Crystal record: SrAlLaIn (P4mm)

SrAlLaIn was modelled from SrMgLaIn (P4mm) by replacing Mg by Al.

Method
The geometry is from r2SCAN (our DFT code, 500 eV cutoff) under symmetry constraints. Values from the hybrid HSE06 (our DFT code) follow a separate relaxation.

Computing times, on virtual CPUs of a shared AMD EPYC server
Method | k-points | One run
r2SCAN (our DFT code) | 9×9×5 | 31 s on 1 CPU
SCAN+rVV10 (VASP) | 9×9×5 | not given
LAK (VASP) | 9×9×5 | not given
HSE06 (our DFT code) | 7×7×4 | 87 s on 2 CPUs
One run is the wall time to compute the 4-atom cell from scratch, at fixed geometry with those k-points, plus any analysis of its bands, orbitals and charges, which differs between methods.

A machine-learned potential finds that this structure, once disturbed, distorts and gains at least 44 meV per atom. The plasma energy is the unscreened one, from the bands' slopes on the Fermi surface, which was sampled on a fine grid of its own, and not on the k-mesh. It is not the plasmon's energy, which is shifted by transitions between bands. Among metals that have been measured, Drude fits to optical data mostly come within 10% of such values for simple and noble metals. They are up to about 40% lower for transition metals and their compounds, and lower still for strongly correlated ones. The mean over directions is a root mean square. The product ρλ of resistivity and mean free path follows from the Fermi surface alone, which was sampled on a fine grid of its own, and not on the k-mesh. It assumes one mean free path λ for all electrons, and gives neither ρ nor λ by itself. The smaller it is, the less resistivity a thin film's or wire's surfaces add. As a guide to real films it is rough: among metals that have been measured, fits to resistivity against thickness match it for some, and are larger for most, at times tenfold. The mean over directions is a harmonic one. HSE06 tends to make a metal's bands too wide and its moments too large, so a GGA is often nearer to measurement.

Structure
data_SrAlLaIn
_symmetry_space_group_name_H-M 'P4mm'
_symmetry_Int_Tables_number 99
_cell_length_a 3.915
_cell_length_b 3.915
_cell_length_c 8.006
_cell_angle_alpha 90
_cell_angle_beta 90
_cell_angle_gamma 90
loop_
_atom_site_label
_atom_site_fract_x
_atom_site_fract_y
_atom_site_fract_z
Al1 0.5 0.5 0.7332
Sr1 0 0 0.9872
In1 0.5 0.5 0.2524
La1 0 0 0.5052

Properties
Property | Method and value
Formation energy (eV/atom) | r2SCAN gives −0.409, HSE06 gives −0.396
Volume per atom (Å³) | r2SCAN gives 30.67, HSE06 gives 30.59
Drude plasma energy (mean over directions), in eV | r2SCAN gives 3.89
Resistivity times mean free path, ρλ (mean over directions), in 10⁻¹⁶ Ω m² | r2SCAN gives 19.7

It has no band gap in r2SCAN, and the states at the Fermi level are mainly La d, In p and Al p. It has none in HSE06 either.

Stability
At 0 K, PBEsol in our DFT code finds no imaginary vibration at the zone centre, though the machine-learned potential PET-MAD-S 1.6 finds a vibration that is very soft or unstable.